Relaxed structures: HfTi2Te6

The Ti and Hf atoms of HfTi2Te6 were arranged in different patterns on the sites that they share. All patterns used one cell of 18 atoms with 6 of these sites, and the atoms and the lattice relaxed.

HfTi2Te6 (P-31m), P-31m order with 67% unlike pairs, relaxed in r2SCAN+D3(BJ) (VASP):
{"group": "P-31m", "cell": {"a": 6.662, "c": 6.582}, "sites": [["Hf", "1a", 0, 0, 0], ["Te", "6k", 0, 0.3413, 0.7405], ["Ti", "2c", "1/3", "2/3", 0]]}

HfTi2Te6 (P-31m), P-31m order with 67% unlike pairs, relaxed in rev-vdW-DF2 (VASP):
{"group": "P-31m", "cell": {"a": 6.625, "c": 6.54}, "sites": [["Hf", "1a", 0, 0, 0], ["Te", "6k", 0, 0.3416, 0.265], ["Ti", "2c", "1/3", "2/3", 0]]}

HfTi2Te6 (P-31m), P-31m order with 67% unlike pairs, relaxed in BEEF-vdW (VASP):
{"group": "P-31m", "cell": {"a": 6.712, "c": 6.829}, "sites": [["Hf", "1a", 0, 0, 0], ["Te", "6k", 0, 0.3416, 0.746], ["Ti", "2c", "1/3", "2/3", 0]]}

HfTi2Te6 (P-31c), relaxed in r2SCAN+D3(BJ) (VASP):
{"group": "P-31c", "cell": {"a": 6.661, "c": 13.157}, "sites": [["Hf", "2c", "1/3", "2/3", 0.25], ["Te", "12i", 0.0083, 0.3335, 0.8798], ["Ti", "2a", 0, 0, 0.25], ["Ti", "2d", "1/3", "2/3", 0.75]]}

HfTi2Te6 (P-31c), relaxed in rev-vdW-DF2 (VASP):
{"group": "P-31c", "cell": {"a": 6.625, "c": 13.073}, "sites": [["Hf", "2c", "1/3", "2/3", 0.25], ["Te", "12i", 0.0086, 0.3335, 0.8826], ["Ti", "2a", 0, 0, 0.25], ["Ti", "2d", "1/3", "2/3", 0.75]]}

HfTi2Te6 (P-31c), relaxed in BEEF-vdW (VASP):
{"group": "P-31c", "cell": {"a": 6.712, "c": 13.649}, "sites": [["Hf", "2c", "1/3", "2/3", 0.25], ["Te", "12i", 0.0085, 0.3334, 0.8771], ["Ti", "2a", 0, 0, 0.25], ["Ti", "2d", "1/3", "2/3", 0.75]]}

HfTi2Te6 (P-31m), P-31m order with 33% unlike pairs, relaxed in r2SCAN+D3(BJ) (VASP):
{"group": "P-31m", "cell": {"a": 6.662, "c": 13.144}, "sites": [["Hf", "2d", "1/3", "2/3", 0.5], ["Te", "6k", 0, 0.3257, 0.6332], ["Te", "6k", 0, 0.3335, 0.1266], ["Ti", "1a", 0, 0, 0], ["Ti", "1b", 0, 0, 0.5], ["Ti", "2c", "1/3", "2/3", 0]]}

HfTi2Te6 (P-31m), P-31m order with 33% unlike pairs, relaxed in rev-vdW-DF2 (VASP):
{"group": "P-31m", "cell": {"a": 6.623, "c": 13.065}, "sites": [["Hf", "2d", "1/3", "2/3", 0.5], ["Te", "6k", 0, 0.3255, 0.6362], ["Te", "6k", 0, 0.3335, 0.1292], ["Ti", "1a", 0, 0, 0], ["Ti", "1b", 0, 0, 0.5], ["Ti", "2c", "1/3", "2/3", 0]]}

HfTi2Te6 (P-31m), P-31m order with 33% unlike pairs, relaxed in BEEF-vdW (VASP):
{"group": "P-31m", "cell": {"a": 6.713, "c": 13.629}, "sites": [["Hf", "2d", "1/3", "2/3", 0.5], ["Te", "6k", 0, 0.3256, 0.6305], ["Te", "6k", 0, 0.3334, 0.1239], ["Ti", "1a", 0, 0, 0], ["Ti", "1b", 0, 0, 0.5], ["Ti", "2c", "1/3", "2/3", 0]]}
